Orthorhombic Hf2MoPtSi2 from first principles

The starting structure is that of HfMoSi (Pnma), with 1/2 of the Mo replaced by Pt in one ordered arrangement.

Method
Structure relaxed by r2SCAN in our DFT code. Also run on that structure: the hybrid HSE06 (our DFT code). Relaxed separately: PBEsol (our DFT code) and the machine-learned potential PET-MAD-S 1.6.

Computing times, on virtual CPUs of a shared AMD EPYC server
Method | k-points | One run
r2SCAN (our DFT code) | 8×5×4 | 97 s on 2 CPUs
r2SCAN (VASP) | 8×5×4 | not given
PBEsol (our DFT code) | 8×5×4 | 89 s on 1 CPU
r2SCAN+rVV10 (our DFT code) | 8×5×4 | 92 s on 1 CPU
HSE06 (our DFT code) | 8×5×4 | 2.9 min on 8 CPUs
PET-MAD-S 1.6 | n/a | under 1 s on 1 CPU
One run is the wall time to compute the 12-atom cell from scratch, at fixed geometry with those k-points, plus any analysis of its bands, orbitals and charges, which differs between methods.

HSE06 tends to make a metal's bands too wide and its moments too large, so a GGA is often nearer to measurement. The density of states is a broadened average over interpolated bands, and can be 20% or more from the value at the Fermi level itself.

Structure
The crystal is orthorhombic (Pmn21). Its primitive cell in POSCAR format:
Hf2MoPtSi2
1.0
3.7217 0 0
0 6.7383 0
0 0 7.8176
Si Mo Hf Pt
4 2 4 2
Direct
0.5 0.4854 0.3727
0 0.0219 0.6294
0.5 0.9781 0.1294
0 0.5146 0.8727
0.5 0.1066 0.43
0 0.8934 0.93
0.5 0.7246 0.6767
0 0.7873 0.3263
0.5 0.2127 0.8263
0 0.2754 0.1767
0 0.4083 0.5649
0.5 0.5917 0.0649

Properties
Property | r2SCAN | HSE06 | PBEsol | PET-MAD-S 1.6
Formation energy (eV/atom) | −0.877 | n/a | −0.885 | −0.924
Volume per atom (Å³) | 16.34 | n/a | 16.08 | 16.33
Bulk modulus (GPa) | n/a | n/a | 197 | 177
Density of states within 0.4 eV of E_F (states/eV per atom) | 0.51 | 0.41 | 0.56 | n/a
Shear modulus (GPa) | n/a | n/a | 90 | 99
Debye temperature from elasticity (K) | n/a | n/a | 360 | 376
Highest phonon at Γ (cm⁻¹) | n/a | n/a | 427 | 396

It has no band gap in r2SCAN, and the states at the Fermi level are mainly Hf d and Mo d. It has none in HSE06 either.

Stability
At 0 K, PBEsol finds no imaginary vibration at the zone centre.